Relaxed structures: Sb2Se2Te

In a sheet of Sb2Se2Te, every Sb atom was replaced by Sc, Ga or Au. Each began in the structure of Sb2Se2Te, and the atoms and the in-plane lattice relaxed within its symmetry.

A sheet of Sc2Se2Te, relaxed in PBE (GPAW):
5
Lattice="3.944 0 0 -1.972 3.4156 0 0 0 19.9478" pbc="T T F"
Se 0 2.277 6.762
Sc 1.972 1.139 8.068
Se 0 0 9.839
Sc 0 2.277 11.564
Te 1.972 1.139 13.226

A sheet of Ga2Se2Te, unstable to distortion according to a learned potential, relaxed in PBE (GPAW):
5
Lattice="3.793 0 0 -1.8965 3.2848 0 0 0 19.6504" pbc="T T F"
Se 0 2.19 6.658
Ga 1.896 1.095 7.891
Se 0 0 9.759
Ga 0 2.19 11.365
Te 1.896 1.095 13.061

A sheet of Au2Se2Te, unstable to distortion according to a learned potential, relaxed in PBE (GPAW):
5
Lattice="3.9218 0 0 -1.9609 3.3964 0 0 0 20.1976" pbc="T T F"
Se 0 2.264 7.056
Au 1.961 1.132 8.308
Se 0 0 9.953
Au 0 2.264 11.607
Te 1.961 1.132 13.145

A sheet of Ga2Se2Te, held on the lattice of Sb2Se2Te, relaxed in PBE (GPAW):
5
Lattice="4.1401 0 0 -2.07 3.5854 0 0 0 19.9454" pbc="T T F"
Se 0 2.39 7.007
Ga 2.07 1.195 8.113
Se 0 0 9.83
Ga 0 2.39 11.578
Te 2.07 1.195 12.93
